Relaxed structures: Mg3Y4Sn

In Mg3Y4Sn, one Mg atom in 12 (next to 3 Mg, 3 Sn and 8 Y) was replaced by Ag or Pb. All runs used one cell of 32 atoms, in which the atoms and the lattice relaxed.

Ag substituting for Mg (next to 3 Mg, 3 Sn and 8 Y) in Mg3Y4Sn (R-3m), 1 in 12, relaxed in r2SCAN (VASP):
{"group": "R3m", "cell": {"a": 10.641, "c": 26.163}, "sites": [["Ag", "3a", 0, 0, 0.7371], ["Mg", "3a", 0, 0, 0], ["Mg", "3a", 0, 0, 0.2556], ["Mg", "9b", 0.0035, 0.5017, 0.9992], ["Mg", "9b", 0.1669, 0.3338, 0.079], ["Mg", "9b", 0.1676, 0.3352, 0.5885], ["Sn", "3a", 0, 0, 0.4989], ["Sn", "9b", 0.1688, 0.3376, 0.8349], ["Y", "3a", 0, 0, 0.1244], ["Y", "3a", 0, 0, 0.3769], ["Y", "3a", 0, 0, 0.6243], ["Y", "3a", 0, 0, 0.872], ["Y", "9b", 0.0024, 0.5012, 0.6248], ["Y", "9b", 0.0074, 0.5037, 0.3777], ["Y", "9b", 0.1684, 0.3369, 0.2078], ["Y", "9b", 0.1708, 0.3417, 0.4585]]}

Ag substituting for Mg (next to 3 Mg, 3 Sn and 8 Y) in Mg3Y4Sn (R-3m), 1 in 12, relaxed in PBEsol (VASP):
{"group": "R3m", "cell": {"a": 10.512, "c": 25.833}, "sites": [["Ag", "3a", 0, 0, 0.7376], ["Mg", "3a", 0, 0, 0.2544], ["Mg", "3a", 0, 0, 0.9997], ["Mg", "9b", 0.0028, 0.5014, 0.9992], ["Mg", "9b", 0.1671, 0.3343, 0.0797], ["Mg", "9b", 0.1679, 0.3357, 0.5881], ["Sn", "3a", 0, 0, 0.4984], ["Sn", "9b", 0.1691, 0.3383, 0.835], ["Y", "3a", 0, 0, 0.1244], ["Y", "3a", 0, 0, 0.3764], ["Y", "3a", 0, 0, 0.6241], ["Y", "3a", 0, 0, 0.8714], ["Y", "9b", 0.0017, 0.5008, 0.625], ["Y", "9b", 0.0069, 0.5034, 0.3778], ["Y", "9b", 0.1686, 0.3372, 0.2078], ["Y", "9b", 0.1711, 0.3423, 0.4586]]}

Pb substituting for Mg (next to 3 Mg, 3 Sn and 8 Y) in Mg3Y4Sn (R-3m), 1 in 12, relaxed in r2SCAN (VASP):
{"group": "R3m", "cell": {"a": 10.665, "c": 26.205}, "sites": [["Mg", "3a", 0, 0, 0.254], ["Mg", "3a", 0, 0, 0.9977], ["Mg", "9b", 0.0024, 0.5012, 0.9989], ["Mg", "9b", 0.1682, 0.3365, 0.5892], ["Mg", "9b", 0.1684, 0.3369, 0.0798], ["Pb", "3a", 0, 0, 0.7396], ["Sn", "3a", 0, 0, 0.4966], ["Sn", "9b", 0.1717, 0.3433, 0.8359], ["Y", "3a", 0, 0, 0.1234], ["Y", "3a", 0, 0, 0.3749], ["Y", "3a", 0, 0, 0.619], ["Y", "3a", 0, 0, 0.8713], ["Y", "9b", 0.0001, 0.5001, 0.6252], ["Y", "9b", 0.1687, 0.3375, 0.7107], ["Y", "9b", 0.1689, 0.3377, 0.2083], ["Y", "9b", 0.1694, 0.3387, 0.4598]]}

Pb substituting for Mg (next to 3 Mg, 3 Sn and 8 Y) in Mg3Y4Sn (R-3m), 1 in 12, relaxed in PBEsol (VASP):
{"group": "R3m", "cell": {"a": 10.536, "c": 25.884}, "sites": [["Mg", "3a", 0, 0, 0.2528], ["Mg", "3a", 0, 0, 0.9975], ["Mg", "9b", 0.0008, 0.5004, 0.9993], ["Mg", "9b", 0.1685, 0.3369, 0.5887], ["Mg", "9b", 0.1686, 0.3372, 0.0804], ["Pb", "3a", 0, 0, 0.7396], ["Sn", "3a", 0, 0, 0.4963], ["Sn", "9b", 0.1715, 0.3431, 0.8359], ["Y", "3a", 0, 0, 0.1235], ["Y", "3a", 0, 0, 0.3745], ["Y", "3a", 0, 0, 0.6186], ["Y", "3a", 0, 0, 0.871], ["Y", "9b", 0.167, 0.3339, 0.9588], ["Y", "9b", 0.1689, 0.3379, 0.2083], ["Y", "9b", 0.1691, 0.3383, 0.7107], ["Y", "9b", 0.1695, 0.339, 0.4599]]}
